Relaxed structures: Hf3Ti2VN6

In Hf3Ti2VN6, one V atom in 4 was replaced by Mo or Ru. All runs used one cell of 48 atoms, in which the atoms and the lattice relaxed.

Hf3Ti2VN6 (P3m1), relaxed in PBEsol:
{"group": "P3m1", "cell": {"a": 3.078, "c": 14.963}, "sites": [["Hf", "1a", 0, 0, 0.4891], ["Hf", "1b", "1/3", "2/3", 0.8479], ["Hf", "1c", "2/3", "1/3", 0.6684], ["N", "1a", 0, 0, 0.2417], ["N", "1a", 0, 0, 0.759], ["N", "1b", "1/3", "2/3", 0.0852], ["N", "1b", "1/3", "2/3", 0.5785], ["N", "1c", "2/3", "1/3", 0.4014], ["N", "1c", "2/3", "1/3", 0.9342], ["Ti", "1b", "1/3", "2/3", 0.3217], ["Ti", "1c", "2/3", "1/3", 0.1625], ["V", "1a", 0, 0, 0.0104]]}

Mo substituting for V in Hf3Ti2VN6 (P3m1), 1 in 4, relaxed in PBEsol:
{"group": "P3m1", "cell": {"a": 6.168, "c": 15.004}, "sites": [["Hf", "1a", 0, 0, 0.4896], ["Hf", "1b", "1/3", "2/3", 0.6677], ["Hf", "1c", "2/3", "1/3", 0.8483], ["Hf", "3d", 0.0001, 0.5001, 0.4893], ["Hf", "3d", 0.165, 0.33, 0.8462], ["Hf", "3d", 0.3324, 0.1662, 0.6674], ["Mo", "1a", 0, 0, 0.0016], ["N", "1a", 0, 0, 0.2424], ["N", "1a", 0, 0, 0.7576], ["N", "1b", "1/3", "2/3", 0.4024], ["N", "1b", "1/3", "2/3", 0.9283], ["N", "1c", "2/3", "1/3", 0.0835], ["N", "1c", "2/3", "1/3", 0.5782], ["N", "3d", 0.167, 0.3339, 0.5781], ["N", "3d", 0.1688, 0.3376, 0.0878], ["N", "3d", 0.3328, 0.1664, 0.402], ["N", "3d", 0.3457, 0.1728, 0.934], ["N", "3d", 0.5003, 0.0005, 0.7578], ["N", "3d", 0.5014, 0.0028, 0.2428], ["Ti", "1b", "1/3", "2/3", 0.1676], ["Ti", "1c", "2/3", "1/3", 0.3224], ["Ti", "3d", 0.1668, 0.3336, 0.322], ["Ti", "3d", 0.3356, 0.1678, 0.1643], ["V", "3d", 0.0315, 0.5158, 0.0118]]}

Mo substituting for V in Hf3Ti2VN6 (P3m1), 1 in 4, relaxed in r2SCAN:
{"group": "P3m1", "cell": {"a": 6.212, "c": 15.091}, "sites": [["Hf", "1a", 0, 0, 0.4902], ["Hf", "1b", "1/3", "2/3", 0.6675], ["Hf", "1c", "2/3", "1/3", 0.849], ["Hf", "3d", 0.0001, 0.5001, 0.4898], ["Hf", "3d", 0.1639, 0.3279, 0.8463], ["Hf", "3d", 0.3322, 0.1661, 0.667], ["Mo", "1a", 0, 0, 0.9973], ["N", "1a", 0, 0, 0.2428], ["N", "1a", 0, 0, 0.7569], ["N", "1b", "1/3", "2/3", 0.4039], ["N", "1b", "1/3", "2/3", 0.9259], ["N", "1c", "2/3", "1/3", 0.0854], ["N", "1c", "2/3", "1/3", 0.5783], ["N", "3d", 0.1671, 0.3342, 0.5782], ["N", "3d", 0.1682, 0.3363, 0.0876], ["N", "3d", 0.3326, 0.1663, 0.4035], ["N", "3d", 0.3477, 0.1739, 0.932], ["N", "3d", 0.5003, 0.0006, 0.7575], ["N", "3d", 0.5014, 0.0028, 0.2433], ["Ti", "1b", "1/3", "2/3", 0.1678], ["Ti", "1c", "2/3", "1/3", 0.3227], ["Ti", "3d", 0.167, 0.3341, 0.322], ["Ti", "3d", 0.3369, 0.1684, 0.1649], ["V", "3d", 0.0366, 0.5183, 0.012]]}

Ru substituting for V in Hf3Ti2VN6 (P3m1), 1 in 4, spin-polarized, relaxed in PBEsol:
{"group": "P3m1", "cell": {"a": 6.184, "c": 14.924}, "sites": [["Hf", "1a", 0, 0, 0.4898], ["Hf", "1b", "1/3", "2/3", 0.6679], ["Hf", "1c", "2/3", "1/3", 0.8463], ["Hf", "3d", 0.1656, 0.3311, 0.8482], ["Hf", "3d", 0.333, 0.1665, 0.668], ["Hf", "3d", 0.5001, 0.0003, 0.4892], ["N", "1a", 0, 0, 0.2423], ["N", "1a", 0, 0, 0.7595], ["N", "1b", "1/3", "2/3", 0.4023], ["N", "1b", "1/3", "2/3", 0.931], ["N", "1c", "2/3", "1/3", 0.0838], ["N", "1c", "2/3", "1/3", 0.5784], ["N", "3d", 0.0007, 0.5004, 0.7593], ["N", "3d", 0.1627, 0.3255, 0.0842], ["N", "3d", 0.1669, 0.3339, 0.5782], ["N", "3d", 0.3323, 0.1662, 0.4019], ["N", "3d", 0.3468, 0.1734, 0.9328], ["N", "3d", 0.5005, 0.0011, 0.2418], ["Ru", "1a", 0, 0, 0.9987], ["Ti", "1b", "1/3", "2/3", 0.1654], ["Ti", "1c", "2/3", "1/3", 0.322], ["Ti", "3d", 0.1674, 0.3348, 0.3215], ["Ti", "3d", 0.336, 0.168, 0.1641], ["V", "3d", 0.0321, 0.516, 0.015]]}

Ru substituting for V in Hf3Ti2VN6 (P3m1), 1 in 4, spin-polarized, relaxed in r2SCAN (doubtful):
{"group": "P3m1", "cell": {"a": 6.252, "c": 14.991}, "sites": [["Hf", "1a", 0, 0, 0.4895], ["Hf", "1b", "1/3", "2/3", 0.6673], ["Hf", "1c", "2/3", "1/3", 0.8443], ["Hf", "3d", 0.1658, 0.3315, 0.8479], ["Hf", "3d", 0.3334, 0.1667, 0.6677], ["Hf", "3d", 0.5, 0.0001, 0.4897], ["N", "1a", 0, 0, 0.2437], ["N", "1a", 0, 0, 0.7584], ["N", "1b", "1/3", "2/3", 0.404], ["N", "1b", "1/3", "2/3", 0.9296], ["N", "1c", "2/3", "1/3", 0.0872], ["N", "1c", "2/3", "1/3", 0.578], ["N", "3d", 0.0011, 0.5006, 0.2429], ["N", "3d", 0.0022, 0.5011, 0.7586], ["N", "3d", 0.1646, 0.3292, 0.0861], ["N", "3d", 0.1667, 0.3333, 0.5783], ["N", "3d", 0.3334, 0.1667, 0.4037], ["N", "3d", 0.3442, 0.1721, 0.9277], ["Ru", "1a", 0, 0, 0.001], ["Ti", "1b", "1/3", "2/3", 0.1675], ["Ti", "1c", "2/3", "1/3", 0.322], ["Ti", "3d", 0.1669, 0.3338, 0.322], ["Ti", "3d", 0.3322, 0.1661, 0.1639], ["V", "3d", 0.0004, 0.5002, 0.0141]]}
